Tetragonal Hg5S3Te2 from first principles

This crystal was built from Pb5S3Te2 (I4/mmm; itself made from Pb5SeTe4 by substitution) by replacing Pb by Sn, then replacing Sn by Hg.

How was it computed?
We optimised the atoms and lattice with plane-wave LDA in VASP, keeping the symmetry. For comparison we relaxed it with the machine-learned potential PET-OMat-S.

Computing times, on virtual CPUs of a shared server
Method | k-points | One run
LDA (VASP) | 7×7×7 | 3.3 min on 1 CPU
r2SCAN (VASP) | 7×7×7 | 4.3 min on 4 CPUs
PET-OMat-S | n/a | under 1 s on 1 CPU
One run is the wall time to compute the 10-atom cell from scratch, at fixed geometry with those k-points, plus any analysis of its bands, orbitals and charges, which differs between methods.

A machine-learned potential finds that this structure, once disturbed, distorts and gains at least 112 meV per atom. The density of states is a broadened average over interpolated bands, and can be 20% or more from the value at the Fermi level itself. The formation energy's elemental references include the S8 molecule.

Where are the atoms?
Tetragonal, I4/mmm (No. 139), with a = 4.048 Å, c = 27.946 Å
S 2b (0, 0, 1/2), 4e (0, 0, 0.0904)
Te 4e (0, 0, 0.3062)
Hg 4e (0, 0, 0.1919), 4e (0, 0, 0.4081), 2a (0, 0, 0)

What does the calculation predict?
Property | Method and value
Formation energy (eV/atom) | LDA gives −0.094, PET-OMat-S gives 0.044
Volume per atom (Å³) | LDA gives 22.90, PET-OMat-S gives 25.48
Density of states at E_F (states/eV per atom) | LDA gives 0.41

It has no band gap in LDA, and the states at the Fermi level are mainly S p and Te p.

What is known of its stability?
At 0 K, PET-OMat-S finds it unstable, with imaginary vibration at the zone centre (down to 50i cm⁻¹).